Crystal record: AgCu3In2 (Amm2)

The starting structure is that of In (I4/mmm), with 1/2 of the In replaced by Cu and 1/6 of the In replaced by Ag in one ordered arrangement.

How was it computed?
PBEsol: plane-wave DFT (VASP), gave the structure
MACE-MPA-0: machine-learned potential, relaxed for itself

Computing times, on virtual CPUs of a shared server
Method | k-points | One run
PBEsol (VASP) | 9×10×10 | 3.5 min on 2 CPUs
MACE-MPA-0 | n/a | under 1 s on 1 CPU
One run is the wall time to compute the 6-atom cell from scratch, at fixed geometry with those k-points, plus any analysis of its bands, orbitals and charges, which differs between methods.

A machine-learned potential finds that this structure, once disturbed, distorts and gains at least 18 meV per atom. The density of states is a broadened average over interpolated bands, and can be 20% or more from the value at the Fermi level itself.

Where are the atoms?
data_AgCu3In2
_symmetry_space_group_name_H-M 'Amm2'
_symmetry_Int_Tables_number 38
_cell_length_a 4.58
_cell_length_b 4.604
_cell_length_c 8.862
_cell_angle_alpha 90
_cell_angle_beta 90
_cell_angle_gamma 90
loop_
_atom_site_label
_atom_site_fract_x
_atom_site_fract_y
_atom_site_fract_z
Cu1 0 0 0.0166
Cu2 0.5 0 0.1551
Cu3 0 0 0.6562
Ag1 0.5 0 0.5128
In1 0 0 0.3264
In2 0.5 0 0.8329

What is known of its stability?
At 0 K, MACE-MPA-0 finds it unstable, with imaginary vibration at the zone centre (down to 37i cm⁻¹). In PBEsol it is unstable against its elements.

What does the calculation predict?
Method | Formation energy (eV/atom) | Volume per atom (Å³) | Density of states at E_F (states/eV per atom)
PBEsol | 0.050 | 15.57 | 0.25
MACE-MPA-0 | 0.064 | 16.43 | n/a

It has no band gap in PBEsol.